Relaxed structures: BeGeAs2

Films of BeGeAs2 with (110) faces were cut to different thicknesses. Each has the bulk's composition, and bare surfaces. Indices refer to the conventional cell of the ordered crystal (I-42d). The in-plane lattice was held at the bulk's, and all atoms relaxed.

BeGeAs2 (I-42d), relaxed in HSE06:
{"group": "I-42d", "cell": {"a": 5.395, "c": 10.837}, "sites": [["As", "8d", 0.2211, 0.75, 0.125], ["Be", "4a", 0, 0, 0], ["Ge", "4b", 0, 0, 0.5]]}

The (110) surface of BeGeAs2 (I-42d), 3.8 Å film, relaxed in HSE06:
8
Lattice="6.6268 0.0053 0 -2.2393 6.237 0 0 0 15.145" pbc="T T F"
As 2.141 0.993 6.384
As 4.125 3.934 6.487
Ge -1.981 6.155 7.244
Be 2.274 2.96 7.387
Be 1.154 6.078 7.758
Ge -0.862 3.037 7.901
As 5.245 0.816 8.658
As 1.021 4.112 8.761

The (110) surface of BeGeAs2 (I-42d), 3.8 Å film, relaxed in PBEsol:
8
Lattice="6.6144 -0.0003 0 -2.2404 6.2234 0 0 0 15.145" pbc="T T F"
As 2.141 1.003 6.373
As 4.104 3.911 6.482
Ge -1.978 6.138 7.245
Be 2.267 2.949 7.405
Be 1.147 6.061 7.74
Ge -0.858 3.027 7.9
As 5.224 0.8 8.663
As 1.021 4.115 8.772

The (110) surface of BeGeAs2 (I-42d), 3.8 Å film, relaxed in r2SCAN:
8
Lattice="6.634 0.0048 0 -2.2422 6.2436 0 0 0 15.145" pbc="T T F"
As 2.147 0.986 6.389
As 4.13 3.945 6.496
Ge -1.988 6.17 7.237
Be 2.276 2.956 7.382
Be 1.155 6.078 7.763
Ge -0.867 3.048 7.908
As 5.251 0.823 8.649
As 1.025 4.108 8.756

The (110) surface of BeGeAs2 (I-42d), 7.6 Å film, relaxed in HSE06:
16
Lattice="6.6268 0.0053 0 -2.2393 6.237 0 0 0 18.9579" pbc="T T F"
As 2.284 0.84 6.391
As 4.353 3.838 6.406
Ge -1.993 6.15 7.046
Be 2.384 2.945 7.056
Be 3.144 0.071 8.408
As 1.076 4.058 8.422
Ge 5.433 3.189 8.492
As 5.304 0.762 8.655
As 1.991 0.76 10.303
Be 6.457 0.074 10.549
Ge 2.119 3.186 10.466
As 4.389 4.061 10.536
Be -0.93 2.942 11.902
Ge 1.32 6.153 11.912
As 5.597 0.842 12.567
As 1.04 3.835 12.552

The (110) surface of BeGeAs2 (I-42d), 7.6 Å film, relaxed in PBEsol:
16
Lattice="6.6144 -0.0003 0 -2.2404 6.2234 0 0 0 18.9579" pbc="T T F"
As 2.287 0.83 6.401
As 4.343 3.814 6.409
Be 2.393 2.924 7.084
Ge -2.004 6.133 7.054
Be 3.125 0.078 8.411
As 1.079 4.066 8.408
Ge 5.422 3.184 8.503
As 5.278 0.751 8.669
As 1.971 0.751 10.289
Be 6.432 0.078 10.547
Ge 2.115 3.184 10.455
As 4.386 4.066 10.55
Be -0.914 2.924 11.874
Ge 1.303 6.133 11.904
As 1.036 3.814 12.549
As 5.595 0.83 12.557

The (110) surface of BeGeAs2 (I-42d), 7.6 Å film, relaxed in r2SCAN:
16
Lattice="6.634 0.0048 0 -2.2422 6.2436 0 0 0 18.9579" pbc="T T F"
As 2.283 0.838 6.399
As 4.359 3.844 6.407
Be 2.386 2.948 7.049
Ge -2.007 6.162 7.023
Be 3.152 0.066 8.41
As 1.079 4.06 8.418
Ge 5.44 3.193 8.491
As 5.314 0.764 8.644
As 1.997 0.761 10.313
Be 6.469 0.069 10.548
Ge 2.123 3.191 10.467
As 4.396 4.063 10.54
Be -0.931 2.946 11.909
Ge 1.31 6.164 11.935
As 5.6 0.84 12.559
As 1.042 3.841 12.551

The (110) surface of BeGeAs2 (I-42d), 11.4 Å film, relaxed in HSE06:
24
Lattice="6.6268 0.0053 0 -2.2393 6.237 0 0 0 22.7709" pbc="T T F"
As 2.329 0.827 6.392
As 4.379 3.811 6.428
Ge -1.942 6.127 7.035
Be 2.402 2.929 7.071
Be 3.184 0.061 8.419
As 1.084 4.046 8.432
Ge 5.453 3.154 8.512
As 5.339 0.732 8.62
As 2.078 0.745 10.283
Be 6.564 0.032 10.435
Ge 2.128 3.176 10.463
As 4.41 4.024 10.545
As 5.529 0.905 12.226
Ge 3.247 0.057 12.308
Be 5.444 3.151 12.336
As 0.958 3.863 12.488
As 4.219 3.85 14.151
Ge 6.573 0.035 14.259
As 2.204 0.928 14.339
Be 2.064 3.18 14.352
Ge -0.822 3.008 15.736
Be 1.283 6.048 15.7
As 5.499 0.693 16.343
As 1.209 3.946 16.379

The (110) surface of BeGeAs2 (I-42d), 11.4 Å film, relaxed in PBEsol:
24
Lattice="6.6144 -0.0003 0 -2.2404 6.2234 0 0 0 22.7709" pbc="T T F"
As 2.337 0.818 6.404
As 4.367 3.787 6.447
Be 2.407 2.907 7.112
Ge -1.943 6.109 7.054
Be 3.167 0.066 8.422
As 1.084 4.05 8.431
Ge 5.441 3.142 8.534
As 5.314 0.716 8.636
As 2.065 0.74 10.27
Be 6.551 0.028 10.429
Ge 2.118 3.173 10.469
As 4.402 4.022 10.565
As 5.523 0.911 12.206
Ge 3.239 0.061 12.302
Be 5.431 3.14 12.342
As 0.945 3.852 12.501
As 4.194 3.828 14.135
Ge 6.561 0.03 14.237
As 2.204 0.939 14.339
Be 2.047 3.178 14.349
Ge -0.823 2.997 15.717
Be 1.287 6.018 15.659
As 5.488 0.675 16.324
As 1.217 3.93 16.367

The (110) surface of BeGeAs2 (I-42d), 11.4 Å film, relaxed in r2SCAN:
24
Lattice="6.634 0.0048 0 -2.2422 6.2436 0 0 0 22.7709" pbc="T T F"
As 2.328 0.824 6.393
As 4.385 3.818 6.431
Ge -1.952 6.138 7.013
Be 2.404 2.931 7.062
Be 3.19 0.058 8.421
As 1.087 4.047 8.427
Ge 5.461 3.157 8.511
As 5.348 0.733 8.609
As 2.081 0.748 10.285
Be 6.572 0.032 10.434
Ge 2.13 3.18 10.461
As 4.413 4.028 10.544
As 5.534 0.906 12.227
Ge 3.251 0.058 12.31
Be 5.451 3.153 12.336
As 0.96 3.869 12.486
As 4.227 3.855 14.162
Ge 6.582 0.035 14.26
As 2.208 0.926 14.344
Be 2.069 3.18 14.35
Be 1.283 6.052 15.709
Ge -0.831 3.016 15.758
As 5.506 0.696 16.34
As 1.206 3.946 16.378

The (110) surface of BeGeAs2 (I-42d), 15.3 Å film, relaxed in HSE06:
32
Lattice="6.6268 0.0053 0 -2.2393 6.237 0 0 0 26.5838" pbc="T T F"
As 2.344 0.813 6.395
As 4.398 3.803 6.421
Ge -1.928 6.116 7.037
Be 2.422 2.919 7.061
Be 3.197 0.048 8.427
As 1.104 4.035 8.42
Ge 5.471 3.147 8.508
As 5.353 0.725 8.626
As 2.091 0.729 10.295
Be 6.572 0.026 10.445
Ge 2.154 3.162 10.443
As 4.43 4.016 10.541
As 5.526 0.904 12.236
Ge 3.254 0.034 12.324
Be 5.467 3.153 12.338
As 0.976 3.844 12.456
As 4.29 3.846 14.128
Be 2.154 3.15 14.245
Ge 6.568 0.037 14.26
As 2.213 0.901 14.348
As 1.116 4.013 16.043
Be 3.259 0.024 16.139
Ge 5.467 3.164 16.141
As 5.405 0.732 16.289
As 2.04 0.722 17.958
Ge 2.158 3.144 18.076
Be 6.511 0.051 18.157
As 4.417 4.038 18.164
Be -0.891 2.916 19.522
Ge 1.386 6.119 19.547
As 5.658 0.816 20.188
As 1.085 3.8 20.163

The (110) surface of BeGeAs2 (I-42d), 15.3 Å film, relaxed in PBEsol:
32
Lattice="6.6144 -0.0003 0 -2.2404 6.2234 0 0 0 26.5838" pbc="T T F"
As 2.353 0.801 6.417
As 4.388 3.777 6.441
Be 2.43 2.896 7.107
Ge -1.93 6.096 7.062
Be 3.181 0.052 8.44
As 1.105 4.038 8.422
Ge 5.46 3.136 8.533
As 5.328 0.709 8.65
As 2.079 0.723 10.293
Be 6.558 0.023 10.451
Ge 2.147 3.157 10.451
As 4.423 4.015 10.564
As 5.518 0.908 12.228
Ge 3.245 0.034 12.327
Be 5.455 3.142 12.344
As 0.964 3.828 12.469
As 4.271 3.828 14.115
Be 2.148 3.142 14.24
Ge 6.552 0.034 14.257
As 2.21 0.908 14.356
As 1.116 4.015 16.02
Be 3.251 0.023 16.133
Ge 5.454 3.157 16.132
As 5.386 0.723 16.291
As 2.021 0.709 17.934
Be 6.488 0.052 18.144
Ge 2.153 3.136 18.051
As 4.412 4.038 18.162
Be -0.877 2.896 19.477
Ge 1.377 6.096 19.521
As 1.08 3.778 20.142
As 5.66 0.801 20.167

The (110) surface of BeGeAs2 (I-42d), 15.3 Å film, relaxed in r2SCAN:
32
Lattice="6.634 0.0048 0 -2.2422 6.2436 0 0 0 26.5838" pbc="T T F"
As 2.343 0.81 6.395
As 4.404 3.808 6.42
Ge -1.938 6.126 7.014
Be 2.424 2.92 7.051
Be 3.204 0.045 8.427
As 1.106 4.036 8.413
Ge 5.478 3.15 8.504
As 5.362 0.726 8.613
As 2.095 0.732 10.296
Be 6.581 0.025 10.443
Ge 2.156 3.166 10.44
As 4.433 4.019 10.537
As 5.53 0.904 12.235
Ge 3.258 0.035 12.325
Be 5.473 3.157 12.338
As 0.978 3.85 12.452
As 4.295 3.853 14.132
Be 2.156 3.154 14.246
Ge 6.575 0.037 14.259
As 2.213 0.902 14.349
As 1.116 4.017 16.047
Be 3.264 0.023 16.141
Ge 5.473 3.168 16.144
As 5.412 0.735 16.288
As 2.045 0.723 17.97
Ge 2.161 3.148 18.08
Be 6.521 0.047 18.156
As 4.423 4.039 18.171
Be -0.893 2.918 19.533
Ge 1.379 6.129 19.57
As 5.66 0.812 20.188
As 1.087 3.806 20.164
